Relaxed structures: LaAg2

Biaxial strain was applied to LaAg2 in the (010) plane. Positive strain is tensile. The atoms and the rest of the lattice relaxed, so that the only stress is the imposed one.

LaAg2 (Imma), +1% biaxial strain in the (010) plane, relaxed in PBEsol:
{"group": "Imma", "cell": {"a": 4.84, "b": 7.051, "c": 8.213}, "sites": [["Ag", "8h", 0, 0.0411, 0.6659], ["La", "4e", 0, 0.25, 0.0342]]}

LaAg2 (Imma), +2% biaxial strain in the (010) plane, relaxed in PBEsol:
{"group": "Imma", "cell": {"a": 4.888, "b": 6.957, "c": 8.294}, "sites": [["Ag", "8h", 0, 0.0383, 0.6661], ["La", "4e", 0, 0.25, 0.0321]]}

LaAg2 (Imma), +3% biaxial strain in the (010) plane, relaxed in PBEsol:
{"group": "Imma", "cell": {"a": 4.936, "b": 6.866, "c": 8.375}, "sites": [["Ag", "8h", 0, 0.0355, 0.6663], ["La", "4e", 0, 0.25, 0.0297]]}

LaAg2 (Imma), +3% biaxial strain in the (010) plane, other dimensions held, relaxed in PBEsol:
{"group": "Imma", "cell": {"a": 4.936, "b": 7.163, "c": 8.375}, "sites": [["Ag", "8h", 0, 0.0398, 0.6662], ["La", "4e", 0, 0.25, 0.0315]]}
